Relaxed structures: Hf2AsP

In Hf2AsP, every Hf atom was replaced by Zr, Nb or Ta. Each began in the structure of Hf2AsP, and the atoms and the lattice relaxed within its symmetry.

Zr2AsP (R3m), relaxed in r2SCAN:
{"group": "R3m", "cell": {"a": 3.726, "c": 19.434}, "sites": [["As", "3a", 0, 0, 0.4241], ["P", "3a", 0, 0, 0.5927], ["Zr", "3a", 0, 0, 0.0002], ["Zr", "3a", 0, 0, 0.1837]]}

Nb2AsP (R3m), unstable to distortion according to a learned potential, relaxed in r2SCAN:
{"group": "R3m", "cell": {"a": 3.561, "c": 18.655}, "sites": [["As", "3a", 0, 0, 0.575], ["Nb", "3a", 0, 0, 0.0003], ["Nb", "3a", 0, 0, 0.8153], ["P", "3a", 0, 0, 0.4086]]}

Ta2AsP (R3m), unstable to distortion according to a learned potential, relaxed in r2SCAN:
{"group": "R3m", "cell": {"a": 3.453, "c": 19.474}, "sites": [["As", "3a", 0, 0, 0.5749], ["P", "3a", 0, 0, 0.4089], ["Ta", "3a", 0, 0, 0.8198], ["Ta", "3a", 0, 0, 0.9957]]}

Nb2AsP (R3m), held on the lattice of Hf2AsP, relaxed in PBEsol:
{"group": "R3m", "cell": {"a": 3.644, "c": 19.094}, "sites": [["As", "3a", 0, 0, 0.4249], ["Nb", "3a", 0, 0, 0.1862], ["Nb", "3a", 0, 0, 0.9984], ["P", "3a", 0, 0, 0.5912]]}

Nb2AsP (R3m), held on the lattice of Hf2AsP, relaxed in r2SCAN:
{"group": "R3m", "cell": {"a": 3.678, "c": 19.21}, "sites": [["As", "3a", 0, 0, 0.5754], ["Nb", "3a", 0, 0, 0.0018], ["Nb", "3a", 0, 0, 0.8135], ["P", "3a", 0, 0, 0.4086]]}
